Relaxed structures: YRuZn2

In YRuZn2, every Y atom was replaced by Sc or Lu. Each began in the structure of YRuZn2, and the atoms and the lattice relaxed within its symmetry.

YRuZn2 (I4/mmm), relaxed in rev-vdW-DF2 (VASP):
{"group": "I4/mmm", "cell": {"a": 4.046, "c": 8.203}, "sites": [["Ru", "2b", 0, 0, 0.5], ["Y", "2a", 0, 0, 0], ["Zn", "4d", 0, 0.5, 0.25]]}

YRuZn2 (I4/mmm), relaxed in optB88-vdW (CP2K):
{"group": "I4/mmm", "cell": {"a": 4.067, "c": 8.325}, "sites": [["Ru", "2b", 0, 0, 0.5], ["Y", "2a", 0, 0, 0], ["Zn", "4d", 0, 0.5, 0.25]]}

ScRuZn2 (I4/mmm), relaxed in PBEsol (our DFT code):
{"group": "I4/mmm", "cell": {"a": 3.793, "c": 8.15}, "sites": [["Ru", "2b", 0, 0, 0.5], ["Sc", "2a", 0, 0, 0], ["Zn", "4d", 0, 0.5, 0.25]]}

ScRuZn2 (I4/mmm), relaxed in rev-vdW-DF2 (VASP):
{"group": "I4/mmm", "cell": {"a": 3.823, "c": 8.235}, "sites": [["Ru", "2b", 0, 0, 0.5], ["Sc", "2a", 0, 0, 0], ["Zn", "4d", 0, 0.5, 0.25]]}

ScRuZn2 (I4/mmm), relaxed in optB88-vdW (CP2K):
{"group": "I4/mmm", "cell": {"a": 3.841, "c": 8.339}, "sites": [["Ru", "2b", 0, 0, 0.5], ["Sc", "2a", 0, 0, 0], ["Zn", "4d", 0, 0.5, 0.25]]}

LuRuZn2 (I4/mmm), relaxed in PBEsol (our DFT code):
{"group": "I4/mmm", "cell": {"a": 3.923, "c": 8.153}, "sites": [["Lu", "2a", 0, 0, 0], ["Ru", "2b", 0, 0, 0.5], ["Zn", "4d", 0, 0.5, 0.25]]}

LuRuZn2 (I4/mmm), relaxed in rev-vdW-DF2 (VASP):
{"group": "I4/mmm", "cell": {"a": 3.954, "c": 8.254}, "sites": [["Lu", "2a", 0, 0, 0], ["Ru", "2b", 0, 0, 0.5], ["Zn", "4d", 0, 0.5, 0.25]]}

LuRuZn2 (I4/mmm), relaxed in optB88-vdW (CP2K):
{"group": "I4/mmm", "cell": {"a": 3.968, "c": 8.394}, "sites": [["Lu", "2a", 0, 0, 0], ["Ru", "2b", 0, 0, 0.5], ["Zn", "4d", 0, 0.5, 0.25]]}

ScRuZn2 (I4/mmm), held on the lattice of YRuZn2, relaxed in r2SCAN (our DFT code):
{"group": "I4/mmm", "cell": {"a": 4.042, "c": 8.192}, "sites": [["Ru", "2b", 0, 0, 0.5], ["Sc", "2a", 0, 0, 0], ["Zn", "4d", 0, 0.5, 0.25]]}

ScRuZn2 (I4/mmm), held on the lattice of YRuZn2, relaxed in PBEsol (our DFT code):
{"group": "I4/mmm", "cell": {"a": 4.015, "c": 8.102}, "sites": [["Ru", "2b", 0, 0, 0.5], ["Sc", "2a", 0, 0, 0], ["Zn", "4d", 0, 0.5, 0.25]]}

ScRuZn2 (I4/mmm), held on the lattice of YRuZn2, relaxed in rev-vdW-DF2 (VASP):
{"group": "I4/mmm", "cell": {"a": 4.046, "c": 8.203}, "sites": [["Ru", "2b", 0, 0, 0.5], ["Sc", "2a", 0, 0, 0], ["Zn", "4d", 0, 0.5, 0.25]]}

ScRuZn2 (I4/mmm), held on the lattice of YRuZn2, relaxed in optB88-vdW (CP2K):
{"group": "I4/mmm", "cell": {"a": 4.067, "c": 8.324}, "sites": [["Ru", "2b", 0, 0, 0.5], ["Sc", "2a", 0, 0, 0], ["Zn", "4d", 0, 0.5, 0.25]]}
